Pb4ZnSe3Te2 (R-3m)

This crystal was built from Pb4SnSe3Te2 (R-3m; itself made from Pb4SnSe5 by substitution) by replacing Sn by Zn.

How was it computed?
The geometry is from HSE06 (our DFT code, 420 eV cutoff) under symmetry constraints. Values from r2SCAN (our DFT code) and the machine-learned potential PET-OMat-S follow a separate relaxation.

Computing times, on virtual CPUs of a shared AMD EPYC server
Method | k-points | One run
HSE06 (our DFT code) | 6×6×6 | 46 s on 12 CPUs
r2SCAN (our DFT code) | 6×6×6 | 76 s on 1 CPU
mBEEF (VASP) | 6×6×6 | not given
r2SCAN+rVV10 (our DFT code) | 6×6×6 | 52 s on 1 CPU
PBE0 (our DFT code) | 4×4×4 | 52 s on 4 CPUs
PET-OMat-S | n/a | under 1 s on 1 CPU
One run is the wall time to compute the 10-atom cell from scratch, at fixed geometry with those k-points, plus any analysis of its bands, orbitals and charges, which differs between methods. Semilocal runs correct the energies, forces and stresses of PBE0 (our DFT code) for a coarse k-mesh, and a single run's time leaves them out.

A machine-learned potential finds that this structure, once disturbed, distorts and gains at least 34 meV per atom. Spin-orbit coupling is left out of the properties listed below, though the crystal holds Pb and Te.

What does the calculation predict?
Band gap (eV): HSE06 gives 0.61, r2SCAN gives 0.46
Formation energy (eV/atom): HSE06 gives −0.479, r2SCAN gives −0.517, PET-OMat-S gives −0.426
Volume per atom (Å³): HSE06 gives 29.02, r2SCAN gives 29.14, PET-OMat-S gives 29.69
Harmonic-mean electron mass (m_e): HSE06 gives 0.188

In HSE06 the gap is indirect. PBE0 typically makes a semiconductor's gap 0.5 eV too wide. The hybrid PBE0 in our DFT code disagrees on the band gap, giving 1.20 eV. PBEsol in our DFT code disagrees on the band gap, giving 0.05 eV.

What is known of its stability?
At 0 K, PET-OMat-S finds it unstable against strain.

Where are the atoms?
The crystal is trigonal (R-3m). Its primitive cell in POSCAR format:
Pb4ZnSe3Te2
1.0
-4.3348 0 0
2.1674 -3.754 0
2.1674 1.2513 17.8359
Se Zn Te Pb
3 1 2 4
Direct
0.383 0.6915 0.0744
0 0.5 0.5
0.617 0.3085 0.9256
0 0 0
0.192 0.096 0.288
0.808 0.904 0.712
0.2162 0.6081 0.8243
0.3999 0.1999 0.5998
0.6001 0.8001 0.4002
0.7838 0.3919 0.1757